Crystal record: SrCaP4O8 (Cm)

This crystal was modelled from SrBi2O4 (C2/m) by replacing 50% of the Sr by Ba in an ordered pattern, then replacing Ba by Ca, then replacing Bi by P.

We optimised the atoms and lattice with plane-wave r2SCAN+D3(BJ) in VASP, keeping the symmetry. We then ran the hybrid HSE06+D3(BJ) (VASP) on the result.

Computing times, on virtual CPUs of a shared Intel Xeon server
Method | k-points | One run
r2SCAN+D3(BJ) (VASP) | 7×5×7 | 4.4 min on 4 CPUs
SCAN+rVV10 (VASP) | 7×5×7 | 10 min on 2 CPUs
mBJ (VASP) | 7×5×7 | 13 min on 2 CPUs
HSE06+D3(BJ) (VASP) | 4×3×4 | 17 min on 16 CPUs
One run is the wall time to compute the 14-atom cell from scratch, at fixed geometry with those k-points, plus any analysis of its bands, orbitals and charges, which differs between methods.

An atom moved by 1.0 Å as the cell relaxed, so its bonds may not be those that it was built with. A machine-learned potential finds that this structure, once disturbed, distorts and gains at least 90 meV per atom. The formation energy's elemental references include orthorhombic P. Optical values are for the mean permittivity over polarisations, from direct transitions, broadened by 0.1 eV or more, and lack excitons, local fields and phonons. They have a k-mesh of their own (10×8×10), which can leave them a few per cent off. For HSE06+D3(BJ) they come from the transitions of r2SCAN+D3(BJ), all moved by the difference between the direct gaps, which can jump by a few tenths of an eV where that gap changes its k-point or its bands. The onset of absorption is not the band gap. In tests on known crystals, it was typically 23% too low in PBEsol and 8% too low in r2SCAN, but 9% too high with the hybrid HSE06.

The crystal is monoclinic (Cm). Its primitive cell in fractional coordinates:
a, b, c = 4.093, 6.376, 8.588 Å; α, β, γ = 94.5°, 103.79°, 90°
O 0.1082 0.2228 0.2164
O 0.8918 0.7838 0.7836
O 0.1829 0.9009 0.3658
O 0.8184 0.1196 0.6367
O 0.3148 0.6 0.6297
O 0.6908 0.3723 0.3816
O 0.3925 0.9685 0.785
O 0.6 0.0305 0.1999
Ca 0.2623 0.247 0.5247
Sr 0.7371 0.7466 0.4743
P 0.094 0.9667 0.188
P 0.9052 0.041 0.8104
P 0.4022 0.7132 0.8043
P 0.5999 0.2871 0.1997

Property | r2SCAN+D3(BJ) | HSE06+D3(BJ)
Band gap (eV) | 3.78 | 4.73
Formation energy (eV/atom) | −2.191 | n/a
Volume per atom (Å³) | 15.50 | n/a
Onset of strong absorption (10 per μm), in eV | 3.92 | 4.86

In r2SCAN+D3(BJ) the gap is indirect; the valence edge is mainly O p and P s; the conduction edge is mainly P p.

At 0 K, the machine-learned potential MACE-MPA-0+D3(BJ) finds it unstable, with imaginary vibration at the zone centre (down to 396i cm⁻¹).